Computed properties of ZnGePSb (I212121)

ZnGePSb was derived from ZnSnPAs (I212121; itself made from ZnSnP2 by substitution) by replacing As by Sb, then replacing Sn by Ge.

GPAW relaxed the cell in PBEsol, with GPAW's PBE PAW data sets, plane waves to 550 eV, Gaussian smearing of 0.1 eV. That geometry also served for the hybrid HSE06 (our DFT code). A copy was also relaxed with the machine-learned potential SevenNet-l3i5.

Computing times, on virtual CPUs of a shared Intel Xeon (Granite Rapids) server
Method | k-points | One run
PBEsol (GPAW) | 9×9×9 | 4.9 min on 8 CPUs
HSE06 (our DFT code) | 5×5×5 | not given
SevenNet-l3i5 | n/a | under 1 s on 1 CPU
One run is the wall time to compute the 8-atom cell from scratch, at fixed geometry with those k-points, plus any analysis of its bands, orbitals and charges, which differs between methods.

The HSE06 k-mesh misses a band edge, which was reached by a step of 0.49 eV along the PBEsol bands. The formation energy's elemental references include orthorhombic P.

{"space_group": "I212121 (No. 24)", "abc_angstrom": [5.694, 5.774, 11.487], "angles": [90, 90, 90], "sites": [["P", "4b", 0.25, 0.009, 0], ["Zn", "4c", 0, 0.25, 0.396], ["Sb", "4a", 0.7669, 0, 0.25], ["Ge", "4c", 0, 0.25, 0.8842]]}

Zn has 2 P at 2.39 and 2 Sb at 2.58 Å; Ge has 2 P at 2.39 and 2 Sb at 2.60 Å.

Band gap (eV): PBEsol gives 0.05, HSE06 gives 0.73
Formation energy (eV/atom): PBEsol gives −0.037, SevenNet-l3i5 gives −0.068
Volume per atom (Å³): PBEsol gives 23.60, SevenNet-l3i5 gives 24.49
Bulk modulus (GPa): SevenNet-l3i5 gives 55

The PBEsol gap is so narrow that the bands may be crossed or inverted.

At 0 K, SevenNet-l3i5 finds no imaginary vibration in a supercell of 64 atoms.